Relaxed structures: BaMoO4

A uniaxial stress strained BaMoO4 along [100]. Positive strain is tensile. The atoms and the rest of the lattice relaxed, so that the only stress is the imposed one.

BaMoO4 (I41/a), -3% uniaxial strain along [100], relaxed in HSE06 (VASP):
{"group": "C2/c", "cell": {"a": 7.833, "b": 12.887, "c": 5.453, "beta": 133.27}, "sites": [["Ba", "4e", 0, 0.375, 0.75], ["Mo", "4e", 0, 0.1242, 0.25], ["O", "8f", 0.1183, 0.2015, 0.1309], ["O", "8f", 0.2299, 0.0489, 0.5984]]}

BaMoO4 (I41/a), -3% uniaxial strain along [100], relaxed in PBEsol (VASP):
{"group": "C2/c", "cell": {"a": 7.774, "b": 12.706, "c": 5.409, "beta": 133.22}, "sites": [["Ba", "4e", 0, 0.375, 0.75], ["Mo", "4e", 0, 0.1235, 0.25], ["O", "8f", 0.1235, 0.2028, 0.1349], ["O", "8f", 0.2312, 0.0466, 0.6062]]}

BaMoO4 (I41/a), -3% uniaxial strain along [100], relaxed in r2SCAN (VASP):
{"group": "C2/c", "cell": {"a": 7.832, "b": 12.825, "c": 5.451, "beta": 133.2}, "sites": [["Ba", "4e", 0, 0.3752, 0.75], ["Mo", "4e", 0, 0.124, 0.25], ["O", "8f", 0.1212, 0.2025, 0.1334], ["O", "8f", 0.2302, 0.0476, 0.602]]}

BaMoO4 (I41/a), -1.5% uniaxial strain along [100], relaxed in HSE06 (VASP):
{"group": "C2/c", "cell": {"a": 7.891, "b": 12.834, "c": 5.538, "beta": 134.14}, "sites": [["Ba", "4e", 0, 0.375, 0.75], ["Mo", "4e", 0, 0.1246, 0.25], ["O", "8f", 0.1183, 0.2016, 0.1338], ["O", "8f", 0.2309, 0.0486, 0.5994]]}

BaMoO4 (I41/a), -1.5% uniaxial strain along [100], relaxed in PBEsol (VASP):
{"group": "C2/c", "cell": {"a": 7.83, "b": 12.657, "c": 5.492, "beta": 134.12}, "sites": [["Ba", "4e", 0, 0.375, 0.75], ["Mo", "4e", 0, 0.1242, 0.25], ["O", "8f", 0.124, 0.2031, 0.1383], ["O", "8f", 0.2321, 0.0465, 0.607]]}

BaMoO4 (I41/a), -1.5% uniaxial strain along [100], relaxed in r2SCAN (VASP):
{"group": "C2/c", "cell": {"a": 7.889, "b": 12.775, "c": 5.535, "beta": 134.11}, "sites": [["Ba", "4e", 0, 0.3751, 0.75], ["Mo", "4e", 0, 0.1244, 0.25], ["O", "8f", 0.1216, 0.2026, 0.1368], ["O", "8f", 0.2311, 0.0473, 0.6031]]}

BaMoO4 (I41/a), +1.5% uniaxial strain along [100], relaxed in HSE06 (VASP):
{"group": "C2/c", "cell": {"a": 7.956, "b": 12.733, "c": 5.583, "beta": 134.17}, "sites": [["Ba", "4e", 0, 0.1251, 0.75], ["Mo", "4e", 0, 0.3755, 0.25], ["O", "8f", 0.1181, 0.2981, 0.1354], ["O", "8f", 0.2292, 0.452, 0.5977]]}

BaMoO4 (I41/a), +1.5% uniaxial strain along [100], relaxed in PBEsol (VASP):
{"group": "C2/c", "cell": {"a": 7.886, "b": 12.56, "c": 5.533, "beta": 134.14}, "sites": [["Ba", "4e", 0, 0.1251, 0.75], ["Mo", "4e", 0, 0.3759, 0.25], ["O", "8f", 0.1244, 0.2965, 0.1405], ["O", "8f", 0.2304, 0.454, 0.6058]]}

BaMoO4 (I41/a), +1.5% uniaxial strain along [100], relaxed in r2SCAN (VASP):
{"group": "C2/c", "cell": {"a": 7.946, "b": 12.68, "c": 5.576, "beta": 134.13}, "sites": [["Ba", "4e", 0, 0.125, 0.75], ["Mo", "4e", 0, 0.3757, 0.25], ["O", "8f", 0.122, 0.2971, 0.1389], ["O", "8f", 0.2294, 0.4532, 0.602]]}

BaMoO4 (I41/a), +3% uniaxial strain along [100], relaxed in HSE06 (VASP):
{"group": "C2/c", "cell": {"a": 7.962, "b": 12.682, "c": 5.546, "beta": 133.35}, "sites": [["Ba", "4e", 0, 0.1252, 0.75], ["Mo", "4e", 0, 0.3761, 0.25], ["O", "8f", 0.1178, 0.298, 0.1342], ["O", "8f", 0.2266, 0.4522, 0.5953]]}

BaMoO4 (I41/a), +3% uniaxial strain along [100], relaxed in PBEsol (VASP):
{"group": "C2/c", "cell": {"a": 7.888, "b": 12.511, "c": 5.49, "beta": 133.27}, "sites": [["Ba", "4e", 0, 0.1251, 0.75], ["Mo", "4e", 0, 0.3768, 0.25], ["O", "8f", 0.1241, 0.2966, 0.1393], ["O", "8f", 0.2279, 0.4545, 0.604]]}

BaMoO4 (I41/a), +3% uniaxial strain along [100], relaxed in r2SCAN (VASP):
{"group": "C2/c", "cell": {"a": 7.948, "b": 12.633, "c": 5.533, "beta": 133.26}, "sites": [["Ba", "4e", 0, 0.125, 0.75], ["Mo", "4e", 0, 0.3764, 0.25], ["O", "8f", 0.1219, 0.2971, 0.1379], ["O", "8f", 0.2268, 0.4535, 0.6]]}

BaMoO4 (I41/a), +3% uniaxial strain along [100], other dimensions held, relaxed in HSE06 (VASP):
{"group": "C2/c", "cell": {"a": 8.071, "b": 12.781, "c": 5.622, "beta": 134.15}, "sites": [["Ba", "4e", 0, 0.1252, 0.75], ["Mo", "4e", 0, 0.3757, 0.25], ["O", "8f", 0.1145, 0.2985, 0.1327], ["O", "8f", 0.2277, 0.4517, 0.5947]]}

BaMoO4 (I41/a), +3% uniaxial strain along [100], other dimensions held, relaxed in PBEsol (VASP):
{"group": "C2/c", "cell": {"a": 8.005, "b": 12.609, "c": 5.576, "beta": 134.15}, "sites": [["Ba", "4e", 0, 0.1252, 0.75], ["Mo", "4e", 0, 0.3762, 0.25], ["O", "8f", 0.1203, 0.2972, 0.1372], ["O", "8f", 0.2293, 0.4539, 0.6027]]}

BaMoO4 (I41/a), +3% uniaxial strain along [100], other dimensions held, relaxed in r2SCAN (VASP):
{"group": "C2/c", "cell": {"a": 8.067, "b": 12.727, "c": 5.619, "beta": 134.15}, "sites": [["Ba", "4e", 0, 0.1251, 0.75], ["Mo", "4e", 0, 0.376, 0.25], ["O", "8f", 0.1182, 0.2978, 0.1361], ["O", "8f", 0.2281, 0.453, 0.599]]}
